Computed properties of Mg6Zn2AlN (P4/mmm)

This crystal was derived from Mn6Zn2BN (P4/mmm; itself made from Mn3ZnC by substitution) by replacing Mn by Mg, then replacing B by Al.

How was it computed?
The DFT code relaxed the cell in PBE, with the DFT code's soft PAW datasets, plane waves to 420 eV, Gaussian smearing of 0.1 eV. A copy was also relaxed with the machine-learned potential PET-OMat-S.

Computing times, on virtual CPUs of a shared Intel Xeon (Granite Rapids) server
Method | k-points | One run
PBE | 7×7×4 | 52 s on 1 CPU
PET-OMat-S | n/a | under 1 s on 1 CPU
One run is the wall time to compute the 10-atom cell from scratch, at fixed geometry with those k-points, plus any analysis of its bands, orbitals and charges, which differs between methods.

A machine-learned potential finds that this structure, once disturbed, distorts and gains at least 300 meV per atom. The density of states is a broadened average over interpolated bands, and can be 20% or more from the value at the Fermi level itself.

Where are the atoms?
{"space_group": "P4/mmm (No. 123)", "abc_angstrom": [4.845, 4.845, 9.226], "angles": [90, 90, 90], "sites": [["Al", "1c", 0.5, 0.5, 0], ["N", "1d", 0.5, 0.5, 0.5], ["Mg", "2h", 0.5, 0.5, 0.2819], ["Mg", "2f", 0, 0.5, 0], ["Mg", "2e", 0, 0.5, 0.5], ["Zn", "2g", 0, 0, 0.2734]]}

What does the calculation predict?
Property | PBE | PET-OMat-S
Formation energy (eV/atom) | 0.199 | 0.182
Volume per atom (Å³) | 21.65 | 21.60
Bulk modulus (GPa) | n/a | 36
Density of states at E_F (states/eV per atom) | 0.46 | n/a
Highest phonon at Γ (cm⁻¹) | 659 | 668

It has no band gap in PBE, and the states at the Fermi level are mainly Mg s and N p. With 10×10×5 k-points in place of 7×7×4, PBE gives a density of states at E_F of 0.42 states/eV per atom.

What is known of its stability?
At 0 K, PBE finds it unstable, with imaginary vibration at the zone centre (down to 157i cm⁻¹). In PBE it is unstable against its elements.